Relaxed structures: BaZrO3

In BaZrO3, one Zr atom in 8 was replaced by Fe, Ni or Hf. All runs used one cell of 40 atoms, in which the atoms and the lattice relaxed.

Fe substituting for Zr in BaZrO3 (Pm-3m), 1 in 8, spin-polarized, relaxed in PBEsol:
{"group": "Pm-3m", "cell": {"a": 8.299}, "sites": [["Ba", "8g", 0.2463, 0.2463, 0.2463], ["Fe", "1a", 0, 0, 0], ["O", "6e", 0, 0, 0.2409], ["O", "6f", 0.2492, 0.5, 0.5], ["O", "12h", 0, 0.2489, 0.5], ["Zr", "1b", 0.5, 0.5, 0.5], ["Zr", "3c", 0, 0.5, 0.5], ["Zr", "3d", 0, 0, 0.5]]}

Hf substituting for Zr in BaZrO3 (Pm-3m), 1 in 8, relaxed in PBEsol:
{"group": "Pm-3m", "cell": {"a": 8.356}, "sites": [["Ba", "8g", 0.2498, 0.2498, 0.2498], ["Hf", "1a", 0, 0, 0], ["O", "6e", 0, 0, 0.2492], ["O", "6f", 0.25, 0.5, 0.5], ["O", "12h", 0, 0.2499, 0.5], ["Zr", "1b", 0.5, 0.5, 0.5], ["Zr", "3c", 0, 0.5, 0.5], ["Zr", "3d", 0, 0, 0.5]]}
